Ba3Bi2C7 (I4/mmm)

Ba3Bi2C7 was modelled from Ba3Bi2O7 (I4/mmm) by replacing O by C.

The geometry is from r2SCAN (VASP, 520 eV cutoff) under symmetry constraints. Values from PBEsol (VASP) and the machine-learned potential MACE-MPA-0 follow a separate relaxation.

Computing times, on virtual CPUs of a shared Intel Xeon server
Method | k-points | One run
r2SCAN (VASP) | 8×8×8 | 3.6 min on 8 CPUs
PBEsol (VASP) | 8×8×8 | 3.4 min on 6 CPUs
mBEEF (VASP) | 8×8×8 | 9 min on 4 CPUs
MACE-MPA-0 | n/a | under 1 s on 1 CPU
One run is the wall time to compute the 12-atom cell from scratch, at fixed geometry with those k-points, plus any analysis of its bands, orbitals and charges, which differs between methods.

A machine-learned potential finds that this structure, once disturbed, distorts and gains at least 1288 meV per atom. The formation energy's elemental references include diamond-cubic C. The density of states is a broadened average over interpolated bands, and can be 20% or more from the value at the Fermi level itself.

The crystal is tetragonal (I4/mmm). Its primitive cell in POSCAR format:
Ba3Bi2C7
1.0
0 -4.3417 0
-4.3417 0 0
2.1709 -2.1709 -12.6525
C Ba Bi
7 3 2
Direct
0.5 0.5 0
0.2997 0.7003 0.4005
0.7003 0.2997 0.5995
0.576 0.924 0.8481
0.424 0.076 0.1519
0.076 0.424 0.8481
0.924 0.576 0.1519
0 0 0
0.1894 0.8106 0.6213
0.8106 0.1894 0.3787
0.3875 0.6125 0.2249
0.6125 0.3875 0.7751

Property | r2SCAN | PBEsol | MACE-MPA-0
Formation energy (eV/atom) | 1.981 | 2.018 | 1.890
Volume per atom (Å³) | 19.88 | 18.94 | 20.81
Density of states within 0.4 eV of E_F (states/eV per atom) | 0.83 | 0.80 | n/a

It has no band gap in r2SCAN, and the states at the Fermi level are mainly C p.

At 0 K, MACE-MPA-0 finds it unstable, with imaginary vibration at the zone centre (down to 335i cm⁻¹). In r2SCAN it is unstable against its elements.